Monoclinic Bi2Sb2Se3Te3 from first principles

The starting structure is that of Sb2Te3 (R-3m), with 1/2 of the Sb replaced by Bi and 1/2 of the Te replaced by Se in one ordered arrangement.

Method
We optimised the atoms and lattice with plane-wave PBE+D3(BJ) in GPAW, keeping the symmetry. For comparison we relaxed it with the machine-learned potential MACE-MPA-0+D3(BJ).

Computing times, on virtual CPUs of a shared server
Method | k-points | One run
PBE+D3(BJ) (GPAW) | 4×6×3 | 2.5 min on 6 CPUs
r2SCAN+D3(BJ) (VASP) | 4×6×3 | not given
HSE06@PBE (GPAW) | 2×3×2 | 1.8 min on 4 CPUs
MACE-MPA-0+D3(BJ) | n/a | under 1 s on 1 CPU
One run is the wall time to compute the 10-atom cell from scratch, at fixed geometry with those k-points, plus any analysis of its bands, orbitals and charges, which differs between methods.

Spin-orbit coupling is left out of the properties listed below, though the crystal holds Bi and Te.

Properties
Property | PBE+D3(BJ) | MACE-MPA-0+D3(BJ)
Band gap (eV) | 0.19 | n/a
Formation energy (eV/atom) | −0.240 | −0.275
Volume per atom (Å³) | 29.64 | 30.06
Bulk modulus (GPa) | n/a | 31
Highest TO phonon at Γ (cm⁻¹) | n/a | 180

The PBE+D3(BJ) gap is so narrow that the bands may be crossed or inverted.

Stability
At 0 K, local-orbital PBE+D3(BJ) in the program CP2K finds no imaginary vibration at the zone centre.

Structure
The crystal is monoclinic (Pm). Its primitive cell in POSCAR format:
Bi2Sb2Se3Te3
1.0
7.2724 0 0.0011
0 4.1996 0
-2.4223 0 9.706
Se Sb Te Bi
3 2 3 2
Direct
0.7953 0 0.3503
0.005 0 0.0104
0.2744 0.5 0.3707
0.0964 0.5 0.8117
0.9076 0.5 0.1982
0.2008 0 0.6335
0.716 0.5 0.6107
0.5001 0.5 0.0066
0.6101 0 0.7969
0.3943 0 0.2111